Trigonal LaSbIn2O6 from first principles

This crystal was derived from LaBiAl2O6 (R32; itself made from LaAlO3 by substitution) by replacing Al by In, then replacing Bi by Sb.

The DFT code relaxed the cell in PBEsol, with the DFT code's soft PAW datasets, plane waves to 420 eV, Gaussian smearing of 0.02 eV. That geometry also served for the hybrid HSE06. A copy was also relaxed with the machine-learned potential MACE-MPA-0.

Computing times, on virtual CPUs of a shared Intel Xeon (Granite Rapids) server
Method | k-points | One run
PBEsol | 6×6×6 | 59 s on 1 CPU
HSE06 | 3×3×3 | 1.8 min on 1 CPU
MACE-MPA-0 | n/a | under 1 s on 1 CPU
One run is the wall time to compute the 10-atom cell from scratch, at fixed geometry with those k-points, plus any analysis of its bands, orbitals and charges, which differs between methods.

A machine-learned potential finds that this structure, once disturbed, distorts and gains at least 95 meV per atom. The HSE06 k-mesh misses a band edge, which was reached by a step of 0.60 eV along the PBEsol bands.

The crystal is trigonal (R32). Its primitive cell in POSCAR format:
LaSbIn2O6
1.0
0 3.3662 4.6629
-2.9152 -1.6831 4.6629
2.9152 -1.6831 4.6629
O In La Sb
6 2 1 1
Direct
0.6065 0 0.3935
0 0.3935 0.6065
0.3935 0.6065 0
0.8789 0.5 0.1211
0.1211 0.8789 0.5
0.5 0.1211 0.8789
0.7489 0.7489 0.7489
0.2511 0.2511 0.2511
0 0 0
0.5 0.5 0.5

La has 3 O at 2.29 Å; In has 6 O at 2.13 to 2.17 Å; Sb has 3 O at 2.21 Å.

At 0 K, PBEsol finds it unstable, with imaginary vibration at the zone centre (down to 163i cm⁻¹).

Method | Band gap (eV) | Formation energy (eV/atom) | Volume per atom (Å³) | Highest TO phonon at Γ (cm⁻¹)
PBEsol | 1.29 | −1.866 | 13.73 | 617
HSE06 | 2.17 | n/a | n/a | n/a
MACE-MPA-0 | n/a | −1.978 | 14.21 | 593

In PBEsol the gap is indirect; the valence edge is mainly O p and Sb s; the conduction edge is mainly Sb p.